Relaxed structures: TaNbV2O10

In TaNbV2O10, every V atom was replaced by P, As, Sb or Bi. Each began in the structure of TaNbV2O10, and the atoms and the lattice relaxed within its symmetry.

TaNbV2O10 (Amm2), relaxed in LDA (VASP):
{"group": "Amm2", "cell": {"a": 6.846, "b": 6.856, "c": 9.018}, "sites": [["Nb", "2a", 0, 0, 0.2025], ["O", "2a", 0, 0, 0.993], ["O", "2b", 0.5, 0, 0.4929], ["O", "4c", 0.2081, 0, 0.6945], ["O", "4c", 0.2921, 0, 0.1923], ["O", "4d", 0, 0.2252, 0.3108], ["O", "4e", 0.5, 0.2274, 0.8106], ["Ta", "2b", 0.5, 0, 0.7016], ["V", "2a", 0, 0, 0.7977], ["V", "2b", 0.5, 0, 0.2959]]}

TaNbV2O10 (Amm2), relaxed in r2SCAN+D3(BJ) (our DFT code):
{"group": "Amm2", "cell": {"a": 6.877, "b": 6.896, "c": 9.016}, "sites": [["Nb", "2a", 0, 0, 0.2035], ["O", "2a", 0, 0, 0.9923], ["O", "2b", 0.5, 0, 0.4933], ["O", "4c", 0.2055, 0, 0.6929], ["O", "4c", 0.2956, 0, 0.1901], ["O", "4d", 0, 0.2219, 0.3131], ["O", "4e", 0.5, 0.2243, 0.812], ["Ta", "2b", 0.5, 0, 0.7025], ["V", "2a", 0, 0, 0.797], ["V", "2b", 0.5, 0, 0.2951]]}

TaNbV2O10 (Amm2), relaxed in HSE06 (our DFT code):
{"group": "Amm2", "cell": {"a": 6.893, "b": 6.918, "c": 9.008}, "sites": [["Nb", "2a", 0, 0, 0.2032], ["O", "2a", 0, 0, 0.9918], ["O", "2b", 0.5, 0, 0.4927], ["O", "4c", 0.2041, 0, 0.6963], ["O", "4c", 0.2966, 0, 0.193], ["O", "4d", 0, 0.2207, 0.3101], ["O", "4e", 0.5, 0.2242, 0.8094], ["Ta", "2b", 0.5, 0, 0.7021], ["V", "2a", 0, 0, 0.7976], ["V", "2b", 0.5, 0, 0.2951]]}

TaNbV2O10 (Amm2), relaxed in HISS (our DFT code):
{"group": "Amm2", "cell": {"a": 6.863, "b": 6.891, "c": 8.962}, "sites": [["Nb", "2a", 0, 0, 0.2033], ["O", "2a", 0, 0, 0.9917], ["O", "2b", 0.5, 0, 0.4927], ["O", "4c", 0.2038, 0, 0.6967], ["O", "4c", 0.297, 0, 0.1933], ["O", "4d", 0, 0.2211, 0.3096], ["O", "4e", 0.5, 0.2247, 0.8091], ["Ta", "2b", 0.5, 0, 0.7023], ["V", "2a", 0, 0, 0.7975], ["V", "2b", 0.5, 0, 0.295]]}

TaNbV2O10 (Amm2), relaxed in WC (SIESTA):
{"group": "Amm2", "cell": {"a": 6.862, "b": 6.887, "c": 9.059}, "sites": [["Nb", "2a", 0, 0, 0.203], ["O", "2a", 0, 0, 0.9926], ["O", "2b", 0.5, 0, 0.4935], ["O", "4c", 0.2062, 0, 0.6918], ["O", "4c", 0.2948, 0, 0.1895], ["O", "4d", 0, 0.2228, 0.314], ["O", "4e", 0.5, 0.2244, 0.8125], ["Ta", "2b", 0.5, 0, 0.702], ["V", "2a", 0, 0, 0.7972], ["V", "2b", 0.5, 0, 0.2959]]}

TaNbP2O10 (Amm2), relaxed in PBEsol (our DFT code):
{"group": "Amm2", "cell": {"a": 6.597, "b": 6.577, "c": 8.709}, "sites": [["Nb", "2a", 0, 0, 0.1987], ["O", "2a", 0, 0, 0.9813], ["O", "2b", 0.5, 0, 0.4823], ["O", "4c", 0.1984, 0, 0.6995], ["O", "4c", 0.3016, 0, 0.1994], ["O", "4d", 0, 0.237, 0.3114], ["O", "4e", 0.5, 0.2384, 0.8116], ["P", "2a", 0, 0, 0.7976], ["P", "2b", 0.5, 0, 0.2977], ["Ta", "2b", 0.5, 0, 0.6987]]}

TaNbP2O10 (Amm2), relaxed in r2SCAN+D3(BJ) (our DFT code):
{"group": "Amm2", "cell": {"a": 6.578, "b": 6.571, "c": 8.653}, "sites": [["Nb", "2a", 0, 0, 0.1994], ["O", "2a", 0, 0, 0.9804], ["O", "2b", 0.5, 0, 0.4817], ["O", "4c", 0.1969, 0, 0.6985], ["O", "4c", 0.3033, 0, 0.1984], ["O", "4d", 0, 0.2363, 0.3126], ["O", "4e", 0.5, 0.2376, 0.8126], ["P", "2a", 0, 0, 0.7973], ["P", "2b", 0.5, 0, 0.2976], ["Ta", "2b", 0.5, 0, 0.6994]]}

TaNbP2O10 (Amm2), relaxed in HSE06 (our DFT code):
{"group": "Amm2", "cell": {"a": 6.595, "b": 6.583, "c": 8.644}, "sites": [["Nb", "2a", 0, 0, 0.1998], ["O", "2a", 0, 0, 0.9809], ["O", "2b", 0.5, 0, 0.4816], ["O", "4c", 0.1978, 0, 0.701], ["O", "4c", 0.3019, 0, 0.2003], ["O", "4d", 0, 0.2365, 0.3102], ["O", "4e", 0.5, 0.2388, 0.8101], ["P", "2a", 0, 0, 0.7978], ["P", "2b", 0.5, 0, 0.2972], ["Ta", "2b", 0.5, 0, 0.6994]]}

TaNbP2O10 (Amm2), relaxed in HISS (our DFT code):
{"group": "Amm2", "cell": {"a": 6.573, "b": 6.562, "c": 8.602}, "sites": [["Nb", "2a", 0, 0, 0.2002], ["O", "2a", 0, 0, 0.981], ["O", "2b", 0.5, 0, 0.4816], ["O", "4c", 0.1982, 0, 0.7019], ["O", "4c", 0.3015, 0, 0.201], ["O", "4d", 0, 0.2376, 0.3091], ["O", "4e", 0.5, 0.24, 0.8091], ["P", "2a", 0, 0, 0.798], ["P", "2b", 0.5, 0, 0.2973], ["Ta", "2b", 0.5, 0, 0.6997]]}

TaNbP2O10 (Amm2), relaxed in WC (SIESTA):
{"group": "Amm2", "cell": {"a": 6.585, "b": 6.574, "c": 8.738}, "sites": [["Nb", "2a", 0, 0, 0.1985], ["O", "2a", 0, 0, 0.9819], ["O", "2b", 0.5, 0, 0.4836], ["O", "4c", 0.1982, 0, 0.6959], ["O", "4c", 0.3022, 0, 0.1967], ["O", "4d", 0, 0.2359, 0.3138], ["O", "4e", 0.5, 0.2362, 0.8143], ["P", "2a", 0, 0, 0.7972], ["P", "2b", 0.5, 0, 0.2983], ["Ta", "2b", 0.5, 0, 0.6992]]}

TaNbAs2O10 (Amm2), relaxed in PBEsol (our DFT code) (doubtful: two programs disagree under PBEsol):
{"group": "Amm2", "cell": {"a": 6.789, "b": 6.75, "c": 9.044}, "sites": [["As", "2a", 0, 0, 0.7982], ["As", "2b", 0.5, 0, 0.2985], ["Nb", "2a", 0, 0, 0.1997], ["O", "2a", 0, 0, 0.9912], ["O", "2b", 0.5, 0, 0.4918], ["O", "4c", 0.2074, 0, 0.691], ["O", "4c", 0.2926, 0, 0.1913], ["O", "4d", 0, 0.2273, 0.3137], ["O", "4e", 0.5, 0.2284, 0.8143], ["Ta", "2b", 0.5, 0, 0.6999]]}

TaNbAs2O10 (Amm2), relaxed in r2SCAN+D3(BJ) (our DFT code):
{"group": "Amm2", "cell": {"a": 6.764, "b": 6.733, "c": 8.987}, "sites": [["As", "2a", 0, 0, 0.7981], ["As", "2b", 0.5, 0, 0.2986], ["Nb", "2a", 0, 0, 0.2003], ["O", "2a", 0, 0, 0.9902], ["O", "2b", 0.5, 0, 0.491], ["O", "4c", 0.206, 0, 0.6905], ["O", "4c", 0.2943, 0, 0.1906], ["O", "4d", 0, 0.2275, 0.3146], ["O", "4e", 0.5, 0.2284, 0.815], ["Ta", "2b", 0.5, 0, 0.7004]]}

TaNbAs2O10 (Amm2), relaxed in HSE06 (our DFT code):
{"group": "Amm2", "cell": {"a": 6.792, "b": 6.756, "c": 8.971}, "sites": [["As", "2a", 0, 0, 0.7984], ["As", "2b", 0.5, 0, 0.2982], ["Nb", "2a", 0, 0, 0.2005], ["O", "2a", 0, 0, 0.9903], ["O", "2b", 0.5, 0, 0.4907], ["O", "4c", 0.2073, 0, 0.6938], ["O", "4c", 0.2924, 0, 0.1936], ["O", "4d", 0, 0.2281, 0.3114], ["O", "4e", 0.5, 0.2299, 0.8119], ["Ta", "2b", 0.5, 0, 0.7004]]}

TaNbAs2O10 (Amm2), relaxed in HISS (our DFT code):
{"group": "Amm2", "cell": {"a": 6.77, "b": 6.737, "c": 8.92}, "sites": [["As", "2a", 0, 0, 0.7985], ["As", "2b", 0.5, 0, 0.2982], ["Nb", "2a", 0, 0, 0.2007], ["O", "2a", 0, 0, 0.9899], ["O", "2b", 0.5, 0, 0.4902], ["O", "4c", 0.2077, 0, 0.6956], ["O", "4c", 0.292, 0, 0.1952], ["O", "4d", 0, 0.2294, 0.3098], ["O", "4e", 0.5, 0.2312, 0.8104], ["Ta", "2b", 0.5, 0, 0.7005]]}

TaNbAs2O10 (Amm2), relaxed in WC (SIESTA):
{"group": "Amm2", "cell": {"a": 6.771, "b": 6.756, "c": 9.092}, "sites": [["As", "2a", 0, 0, 0.7976], ["As", "2b", 0.5, 0, 0.2989], ["Nb", "2a", 0, 0, 0.2005], ["O", "2a", 0, 0, 0.9929], ["O", "2b", 0.5, 0, 0.4943], ["O", "4c", 0.2063, 0, 0.6841], ["O", "4c", 0.2944, 0, 0.1848], ["O", "4d", 0, 0.2235, 0.3188], ["O", "4e", 0.5, 0.2236, 0.8196], ["Ta", "2b", 0.5, 0, 0.7013]]}

TaNbSb2O10 (Amm2), relaxed in PBEsol (our DFT code):
{"group": "Amm2", "cell": {"a": 7.099, "b": 7.036, "c": 9.471}, "sites": [["Nb", "2a", 0, 0, 0.1999], ["O", "2a", 0, 0, 0.0012], ["O", "2b", 0.5, 0, 0.5014], ["O", "4c", 0.2222, 0, 0.6889], ["O", "4c", 0.2777, 0, 0.1892], ["O", "4d", 0, 0.2191, 0.3105], ["O", "4e", 0.5, 0.2197, 0.8111], ["Sb", "2a", 0, 0, 0.7988], ["Sb", "2b", 0.5, 0, 0.2991], ["Ta", "2b", 0.5, 0, 0.7001]]}

TaNbSb2O10 (Amm2), relaxed in r2SCAN+D3(BJ) (our DFT code):
{"group": "Amm2", "cell": {"a": 7.071, "b": 7.01, "c": 9.421}, "sites": [["Nb", "2a", 0, 0, 0.2003], ["O", "2a", 0, 0, 0.0005], ["O", "2b", 0.5, 0, 0.5008], ["O", "4c", 0.2211, 0, 0.6882], ["O", "4c", 0.2792, 0, 0.1882], ["O", "4d", 0, 0.2195, 0.3116], ["O", "4e", 0.5, 0.22, 0.8119], ["Sb", "2a", 0, 0, 0.7988], ["Sb", "2b", 0.5, 0, 0.2992], ["Ta", "2b", 0.5, 0, 0.7005]]}

TaNbSb2O10 (Amm2), relaxed in HSE06 (our DFT code):
{"group": "Amm2", "cell": {"a": 7.109, "b": 7.043, "c": 9.401}, "sites": [["Nb", "2a", 0, 0, 0.2003], ["O", "2a", 0, 0, 0.0005], ["O", "2b", 0.5, 0, 0.5005], ["O", "4c", 0.2227, 0, 0.6923], ["O", "4c", 0.277, 0, 0.1923], ["O", "4d", 0, 0.2207, 0.3076], ["O", "4e", 0.5, 0.2218, 0.8084], ["Sb", "2a", 0, 0, 0.7987], ["Sb", "2b", 0.5, 0, 0.2986], ["Ta", "2b", 0.5, 0, 0.7003]]}

TaNbSb2O10 (Amm2), relaxed in HISS (our DFT code):
{"group": "Amm2", "cell": {"a": 7.087, "b": 7.024, "c": 9.351}, "sites": [["Nb", "2a", 0, 0, 0.2004], ["O", "2a", 0, 0, 0], ["O", "2b", 0.5, 0, 0.4999], ["O", "4c", 0.223, 0, 0.6943], ["O", "4c", 0.2767, 0, 0.1941], ["O", "4d", 0, 0.222, 0.3059], ["O", "4e", 0.5, 0.2232, 0.8067], ["Sb", "2a", 0, 0, 0.7989], ["Sb", "2b", 0.5, 0, 0.2987], ["Ta", "2b", 0.5, 0, 0.7003]]}

TaNbSb2O10 (Amm2), relaxed in WC (SIESTA):
{"group": "Amm2", "cell": {"a": 7.054, "b": 7.028, "c": 9.518}, "sites": [["Nb", "2a", 0, 0, 0.2011], ["O", "2a", 0, 0, 0.0027], ["O", "2b", 0.5, 0, 0.5035], ["O", "4c", 0.2203, 0, 0.6805], ["O", "4c", 0.2804, 0, 0.1809], ["O", "4d", 0, 0.2138, 0.3174], ["O", "4e", 0.5, 0.2137, 0.8177], ["Sb", "2a", 0, 0, 0.7986], ["Sb", "2b", 0.5, 0, 0.2997], ["Ta", "2b", 0.5, 0, 0.7016]]}

TaNbBi2O10 (Amm2), relaxed in PBEsol (our DFT code):
{"group": "Amm2", "cell": {"a": 7.224, "b": 7.227, "c": 9.7}, "sites": [["Bi", "2a", 0, 0, 0.7988], ["Bi", "2b", 0.5, 0, 0.2987], ["Nb", "2a", 0, 0, 0.203], ["O", "2a", 0, 0, 0.0092], ["O", "2b", 0.5, 0, 0.5089], ["O", "4c", 0.2263, 0, 0.6797], ["O", "4c", 0.2737, 0, 0.1797], ["O", "4d", 0, 0.2086, 0.3147], ["O", "4e", 0.5, 0.2094, 0.8152], ["Ta", "2b", 0.5, 0, 0.703]]}

TaNbBi2O10 (Amm2), relaxed in LDA (VASP):
{"group": "Amm2", "cell": {"a": 7.18, "b": 7.18, "c": 9.649}, "sites": [["Bi", "2a", 0, 0, 0.7991], ["Bi", "2b", 0.5, 0, 0.2986], ["Nb", "2a", 0, 0, 0.2026], ["O", "2a", 0, 0, 0.0089], ["O", "2b", 0.5, 0, 0.5082], ["O", "4c", 0.2267, 0, 0.68], ["O", "4c", 0.2729, 0, 0.18], ["O", "4d", 0, 0.2096, 0.3145], ["O", "4e", 0.5, 0.2104, 0.8155], ["Ta", "2b", 0.5, 0, 0.7026]]}

TaNbBi2O10 (Amm2), relaxed in r2SCAN+D3(BJ) (our DFT code):
{"group": "Amm2", "cell": {"a": 7.198, "b": 7.203, "c": 9.655}, "sites": [["Bi", "2a", 0, 0, 0.7991], ["Bi", "2b", 0.5, 0, 0.2991], ["Nb", "2a", 0, 0, 0.2031], ["O", "2a", 0, 0, 0.0081], ["O", "2b", 0.5, 0, 0.5081], ["O", "4c", 0.2253, 0, 0.6796], ["O", "4c", 0.2751, 0, 0.1794], ["O", "4d", 0, 0.2091, 0.3153], ["O", "4e", 0.5, 0.2097, 0.8154], ["Ta", "2b", 0.5, 0, 0.703]]}

TaNbBi2O10 (Amm2), relaxed in HSE06 (our DFT code):
{"group": "Amm2", "cell": {"a": 7.246, "b": 7.225, "c": 9.62}, "sites": [["Bi", "2a", 0, 0, 0.7989], ["Bi", "2b", 0.5, 0, 0.2986], ["Nb", "2a", 0, 0, 0.2023], ["O", "2a", 0, 0, 0.0072], ["O", "2b", 0.5, 0, 0.5069], ["O", "4c", 0.2266, 0, 0.6854], ["O", "4c", 0.273, 0, 0.1853], ["O", "4d", 0, 0.2113, 0.3101], ["O", "4e", 0.5, 0.2125, 0.811], ["Ta", "2b", 0.5, 0, 0.7023]]}

TaNbBi2O10 (Amm2), relaxed in HISS (our DFT code):
{"group": "Amm2", "cell": {"a": 7.225, "b": 7.198, "c": 9.562}, "sites": [["Bi", "2a", 0, 0, 0.7991], ["Bi", "2b", 0.5, 0, 0.2987], ["Nb", "2a", 0, 0, 0.2018], ["O", "2a", 0, 0, 0.0059], ["O", "2b", 0.5, 0, 0.5057], ["O", "4c", 0.2272, 0, 0.6888], ["O", "4c", 0.2725, 0, 0.1887], ["O", "4d", 0, 0.2134, 0.3075], ["O", "4e", 0.5, 0.2147, 0.8085], ["Ta", "2b", 0.5, 0, 0.7017]]}

TaNbBi2O10 (Amm2), relaxed in WC (SIESTA):
{"group": "Amm2", "cell": {"a": 7.174, "b": 7.254, "c": 9.709}, "sites": [["Bi", "2a", 0, 0, 0.7973], ["Bi", "2b", 0.5, 0, 0.2972], ["Nb", "2a", 0, 0, 0.2073], ["O", "2a", 0, 0, 0.0123], ["O", "2b", 0.5, 0, 0.5121], ["O", "4c", 0.2265, 0, 0.6685], ["O", "4c", 0.2742, 0, 0.1679], ["O", "4d", 0, 0.2028, 0.3238], ["O", "4e", 0.5, 0.203, 0.8233], ["Ta", "2b", 0.5, 0, 0.7069]]}

TaNbAs2O10 (Amm2), held on the lattice of TaNbV2O10, relaxed in r2SCAN (our DFT code):
{"group": "Amm2", "cell": {"a": 6.897, "b": 6.915, "c": 9.048}, "sites": [["As", "2a", 0, 0, 0.7978], ["As", "2b", 0.5, 0, 0.2984], ["Nb", "2a", 0, 0, 0.2009], ["O", "2a", 0, 0, 0.9899], ["O", "2b", 0.5, 0, 0.4912], ["O", "4c", 0.2087, 0, 0.6975], ["O", "4c", 0.2916, 0, 0.1977], ["O", "4d", 0, 0.2294, 0.3074], ["O", "4e", 0.5, 0.2304, 0.8079], ["Ta", "2b", 0.5, 0, 0.7011]]}

TaNbAs2O10 (Amm2), held on the lattice of TaNbV2O10, relaxed in PBEsol (our DFT code):
{"group": "Amm2", "cell": {"a": 6.893, "b": 6.911, "c": 9.07}, "sites": [["As", "2a", 0, 0, 0.7979], ["As", "2b", 0.5, 0, 0.2982], ["Nb", "2a", 0, 0, 0.2007], ["O", "2a", 0, 0, 0.9912], ["O", "2b", 0.5, 0, 0.4921], ["O", "4c", 0.2097, 0, 0.6966], ["O", "4c", 0.2903, 0, 0.1969], ["O", "4d", 0, 0.2293, 0.3078], ["O", "4e", 0.5, 0.2304, 0.8083], ["Ta", "2b", 0.5, 0, 0.7008]]}

TaNbAs2O10 (Amm2), held on the lattice of TaNbV2O10, relaxed in r2SCAN+D3(BJ) (our DFT code):
{"group": "Amm2", "cell": {"a": 6.877, "b": 6.895, "c": 9.017}, "sites": [["As", "2a", 0, 0, 0.7977], ["As", "2b", 0.5, 0, 0.2982], ["Nb", "2a", 0, 0, 0.2012], ["O", "2a", 0, 0, 0.9901], ["O", "2b", 0.5, 0, 0.4912], ["O", "4c", 0.2083, 0, 0.6961], ["O", "4c", 0.292, 0, 0.1963], ["O", "4d", 0, 0.2293, 0.3087], ["O", "4e", 0.5, 0.2302, 0.8091], ["Ta", "2b", 0.5, 0, 0.7014]]}

TaNbAs2O10 (Amm2), held on the lattice of TaNbV2O10, relaxed in HSE06 (our DFT code):
{"group": "Amm2", "cell": {"a": 6.893, "b": 6.917, "c": 9.009}, "sites": [["As", "2a", 0, 0, 0.7982], ["As", "2b", 0.5, 0, 0.298], ["Nb", "2a", 0, 0, 0.2014], ["O", "2a", 0, 0, 0.9902], ["O", "2b", 0.5, 0, 0.4909], ["O", "4c", 0.2094, 0, 0.6996], ["O", "4c", 0.2904, 0, 0.1994], ["O", "4d", 0, 0.2296, 0.3053], ["O", "4e", 0.5, 0.2315, 0.8058], ["Ta", "2b", 0.5, 0, 0.7013]]}

TaNbAs2O10 (Amm2), held on the lattice of TaNbV2O10, relaxed in HISS (our DFT code):
{"group": "Amm2", "cell": {"a": 6.863, "b": 6.891, "c": 8.963}, "sites": [["As", "2a", 0, 0, 0.7985], ["As", "2b", 0.5, 0, 0.2982], ["Nb", "2a", 0, 0, 0.2015], ["O", "2a", 0, 0, 0.9897], ["O", "2b", 0.5, 0, 0.4904], ["O", "4c", 0.2098, 0, 0.7013], ["O", "4c", 0.2899, 0, 0.2009], ["O", "4d", 0, 0.231, 0.3037], ["O", "4e", 0.5, 0.233, 0.8043], ["Ta", "2b", 0.5, 0, 0.7012]]}

TaNbAs2O10 (Amm2), held on the lattice of TaNbV2O10, relaxed in WC (SIESTA):
{"group": "Amm2", "cell": {"a": 6.862, "b": 6.887, "c": 9.059}, "sites": [["As", "2a", 0, 0, 0.7966], ["As", "2b", 0.5, 0, 0.2978], ["Nb", "2a", 0, 0, 0.202], ["O", "2a", 0, 0, 0.9932], ["O", "2b", 0.5, 0, 0.4946], ["O", "4c", 0.2082, 0, 0.6873], ["O", "4c", 0.2925, 0, 0.1881], ["O", "4d", 0, 0.2251, 0.3153], ["O", "4e", 0.5, 0.2252, 0.816], ["Ta", "2b", 0.5, 0, 0.7026]]}
